Relaxed structures: Ni2GeSi

Films of Ni2GeSi with (100) faces were cut to different thicknesses. Each has the bulk's composition, and bare surfaces. The in-plane lattice was held at the bulk's, and all atoms relaxed.

The (100) surface of Ni2GeSi (P21), 13.8 Å film, relaxed in PBEsol (VASP):
24
Lattice="4.5252 0 0 0 4.5986 0 0 0 25.3506" pbc="T T F"
Ge 3.717 1.901 6.37
Ni 2.819 4.129 6.827
Si 0.582 4.198 7.191
Ni 1.542 1.79 7.519
Si 3.065 0.558 8.803
Ni 3.911 2.859 8.794
Ge 1.611 2.872 9.612
Ni 0.705 0.548 9.771
Ge 3.861 1.997 11.099
Ni 2.958 4.281 11.063
Si 0.759 4.33 11.985
Ni 1.623 1.935 12.073
Ni 3.885 2.982 13.277
Si 3.022 0.587 13.365
Ni 0.695 0.635 14.287
Ge 1.598 2.919 14.252
Ni 2.968 4.368 15.579
Ge 3.873 2.044 15.738
Si 0.802 4.358 16.547
Ni 1.648 2.057 16.557
Ni 3.805 3.126 17.832
Si 2.844 0.718 18.159
Ni 0.557 0.787 18.523
Ge 1.454 3.015 18.981
